Relaxed structures: Mg2Rh3In

Films of Mg2Rh3In were cut with (010) or (100) faces. Each has the bulk's composition, and bare surfaces. Indices refer to the conventional cell of the ordered crystal (Cmmm). On the cubic axes of the simpler crystal in which Mg and In aren't told apart, (010) is of the type {110} and (100) is of the type {110}. The in-plane lattice was held at the bulk's, and all atoms relaxed.

Mg2Rh3In (Cmmm), relaxed in r2SCAN+D3(BJ):
{"group": "Cmmm", "cell": {"a": 4.391, "b": 13.166, "c": 3.126}, "sites": [["In", "2a", 0, 0, 0], ["Mg", "4i", 0, 0.3322, 0], ["Rh", "2c", 0, 0.5, 0.5], ["Rh", "4j", 0, 0.1685, 0.5]]}

The (010) surface of Mg2Rh3In (Cmmm), 13.2 Å film, relaxed in r2SCAN:
12
Lattice="3.1446 0 0 0 4.4168 0 0 0 24.0321" pbc="T T F"
Mg 0 0 6.411
Rh 1.572 2.208 6.586
Rh 1.572 0 8.67
In 0 2.208 8.743
Mg 0 0 10.907
Rh 1.572 2.208 10.955
Rh 1.572 0 13.077
Mg 0 2.208 13.125
In 0 0 15.289
Rh 1.572 2.208 15.362
Rh 1.572 0 17.446
Mg 0 2.208 17.621

The (010) surface of Mg2Rh3In (Cmmm), 13.2 Å film, relaxed in PBEsol:
12
Lattice="3.1358 0 0 0 4.3997 0 0 0 24.0321" pbc="T T F"
Mg 0 0 6.396
Rh 1.568 2.2 6.626
Rh 1.568 0 8.66
In 0 2.2 8.769
Mg 0 0 10.899
Rh 1.568 2.2 10.966
Rh 1.568 0 13.067
Mg 0 2.2 13.133
In 0 0 15.263
Rh 1.568 2.2 15.372
Rh 1.568 0 17.406
Mg 0 2.2 17.636

The (010) surface of Mg2Rh3In (Cmmm), 13.2 Å film, relaxed in r2SCAN+D3(BJ):
12
Lattice="3.126 0 0 0 4.3907 0 0 0 24.0321" pbc="T T F"
Mg 0 0 6.424
Rh 1.563 2.195 6.597
Rh 1.563 0 8.687
In 0 2.195 8.756
Mg 0 0 10.911
Rh 1.563 2.195 10.963
Rh 1.563 0 13.069
Mg 0 2.195 13.121
In 0 0 15.276
Rh 1.563 2.195 15.345
Rh 1.563 0 17.435
Mg 0 2.195 17.608

The (100) surface of Mg2Rh3In (Cmmm), 11.0 Å film, relaxed in r2SCAN:
30
Lattice="3.1446 0 0 0 13.249 0 0 0 21.7995" pbc="T T F"
In 0 6.625 6.366
Rh 1.572 0 6.546
Mg 0 2.233 6.455
Mg 0 11.016 6.455
Rh 1.572 4.451 6.631
Rh 1.572 8.798 6.631
In 0 0 8.692
Rh 1.572 2.239 8.679
Mg 0 4.407 8.733
Rh 1.572 6.625 8.69
Mg 0 8.842 8.733
Rh 1.572 11.01 8.679
Rh 1.572 0 10.9
Mg 0 2.216 10.9
Rh 1.572 4.395 10.9
In 0 6.625 10.9
Rh 1.572 8.854 10.9
Mg 0 11.033 10.9
In 0 0 13.107
Rh 1.572 2.239 13.121
Mg 0 4.407 13.066
Rh 1.572 6.625 13.109
Mg 0 8.842 13.066
Rh 1.572 11.01 13.121
Rh 1.572 4.451 15.168
Rh 1.572 8.798 15.168
Rh 1.572 0 15.254
Mg 0 2.233 15.344
Mg 0 11.016 15.344
In 0 6.625 15.434

The (100) surface of Mg2Rh3In (Cmmm), 11.0 Å film, relaxed in PBEsol:
30
Lattice="3.1358 0 0 0 13.1992 0 0 0 21.7995" pbc="T T F"
Mg 0 2.225 6.439
In 0 6.6 6.38
Mg 0 10.974 6.439
Rh 1.568 0 6.574
Rh 1.568 4.437 6.658
Rh 1.568 8.762 6.658
In 0 0 8.707
Rh 1.568 2.227 8.671
Mg 0 4.39 8.75
Rh 1.568 6.6 8.696
Mg 0 8.809 8.75
Rh 1.568 10.972 8.671
Rh 1.568 0 10.9
Mg 0 2.207 10.9
Rh 1.568 4.381 10.9
In 0 6.6 10.9
Rh 1.568 8.818 10.9
Mg 0 10.992 10.9
Mg 0 4.39 13.05
Mg 0 8.809 13.05
In 0 0 13.093
Rh 1.568 2.227 13.129
Rh 1.568 6.6 13.103
Rh 1.568 10.972 13.129
Rh 1.568 4.437 15.141
Rh 1.568 8.762 15.141
Rh 1.568 0 15.226
Mg 0 2.225 15.36
In 0 6.6 15.419
Mg 0 10.974 15.36

The (100) surface of Mg2Rh3In (Cmmm), 11.0 Å film, relaxed in r2SCAN+D3(BJ):
30
Lattice="3.126 0 0 0 13.1669 0 0 0 21.7995" pbc="T T F"
In 0 6.583 6.366
Mg 0 2.216 6.461
Mg 0 10.951 6.461
Rh 1.563 0 6.55
Rh 1.563 4.415 6.642
Rh 1.563 8.752 6.642
In 0 0 8.698
Rh 1.563 2.229 8.689
Mg 0 4.382 8.743
Rh 1.563 6.583 8.694
Mg 0 8.784 8.743
Rh 1.563 10.938 8.689
Rh 1.563 0 10.9
Mg 0 2.2 10.9
Rh 1.563 4.363 10.9
In 0 6.583 10.9
Rh 1.563 8.804 10.9
Mg 0 10.967 10.9
In 0 0 13.102
Rh 1.563 2.229 13.11
Mg 0 4.382 13.057
Rh 1.563 6.583 13.106
Mg 0 8.784 13.057
Rh 1.563 10.938 13.11
Rh 1.563 0 15.249
Rh 1.563 4.415 15.157
Rh 1.563 8.752 15.157
Mg 0 2.216 15.339
Mg 0 10.951 15.339
In 0 6.583 15.433
